Relaxed structures: SnGe3SSe3

The amount of Sb in SnGe3SSe3 was varied, by putting it in place of one Se atom (site 3 of 3) in cells of 32 and 16 atoms. In each cell the atoms and the lattice relaxed.

SnGe3SSe3 (Pm), relaxed in rev-vdW-DF2 (VASP):
{"group": "Pm", "cell": {"a": 4.452, "b": 3.898, "c": 11.036, "beta": 90.02}, "sites": [["Ge", "1a", 0.6171, 0, 0.3709], ["Ge", "1a", 0.8593, 0, 0.8853], ["Ge", "1b", 0.1169, 0.5, 0.1168], ["S", "1b", 0.5084, 0.5, 0.8593], ["Se", "1a", 0.5005, 0, 0.1423], ["Se", "1a", 0.9806, 0, 0.6558], ["Se", "1b", 0.0013, 0.5, 0.3488], ["Sn", "1b", 0.4159, 0.5, 0.6209]]}

Sb substituting for Se (site 3 of 3) in SnGe3SSe3 (Pm), 8.33% Sb, relaxed in rev-vdW-DF2 (VASP):
32
Lattice="8.8898 0 -0.0553 4.4449 -7.7982 -0.0276 -4.3789 0 -11.0097" pbc="T T T"
Ge 5.095 -5.849 -9.871
Ge 0.607 -5.849 -9.751
Ge 0.592 -1.972 -9.762
Ge 5.036 -1.927 -9.789
Se 6.781 -3.874 -9.585
Se 2.336 -0.025 -9.557
Se 2.304 -7.794 -9.444
Se 2.304 -3.904 -9.444
Se 8.925 -5.849 -7.231
Se 0.077 -1.987 -7.17
Se 4.521 -1.912 -7.198
Ge 7.212 -7.763 -7.063
Sb 4.646 -5.849 -7.129
Ge 7.212 -3.934 -7.063
Ge 2.82 -3.802 -6.893
Ge -1.625 -0.098 -6.865
Sn 1.83 -5.849 -4.233
Sn 6.28 -5.849 -4.176
Sn 1.837 -1.961 -4.202
Sn 6.282 -1.938 -4.229
Se 8.769 -7.788 -3.857
Se 8.769 -3.91 -3.857
Se 4.345 -3.89 -3.836
Se -0.1 -0.01 -3.808
S 11.159 -5.849 -1.651
S 2.238 -1.954 -1.553
S 6.683 -1.945 -1.581
S 6.673 -5.849 -1.529
Ge 8.247 -7.791 -1.294
Ge 3.817 -3.898 -1.297
Ge 8.247 -3.906 -1.294
Ge 8.262 -0.001 -1.324

Sb substituting for Se (site 3 of 3) in SnGe3SSe3 (Pm), 16.7% Sb, relaxed in rev-vdW-DF2 (VASP):
16
Lattice="-4.3032 3.9428 -0.001 4.3032 3.9428 0.001 -0.0467 -3.9428 -11.4599" pbc="T T T"
Ge 0.373 -1.971 -10.118
Se -2.202 0.001 -9.96
Se 2.101 -0.001 -9.959
Ge 0.358 1.971 -10.026
Se -0.092 -1.971 -7.512
Ge -1.85 -0.108 -7.45
Ge 2.453 0.108 -7.45
Sb 0.11 1.971 -7.125
Sn -2.377 1.971 -4.281
Sn 1.877 1.971 -4.203
Se -0.063 -0.011 -3.86
Se -0.063 3.954 -3.86
S -2.107 1.971 -1.644
S 2.181 1.971 -1.566
Ge -0.537 3.945 -1.333
Ge 3.766 3.941 -1.332
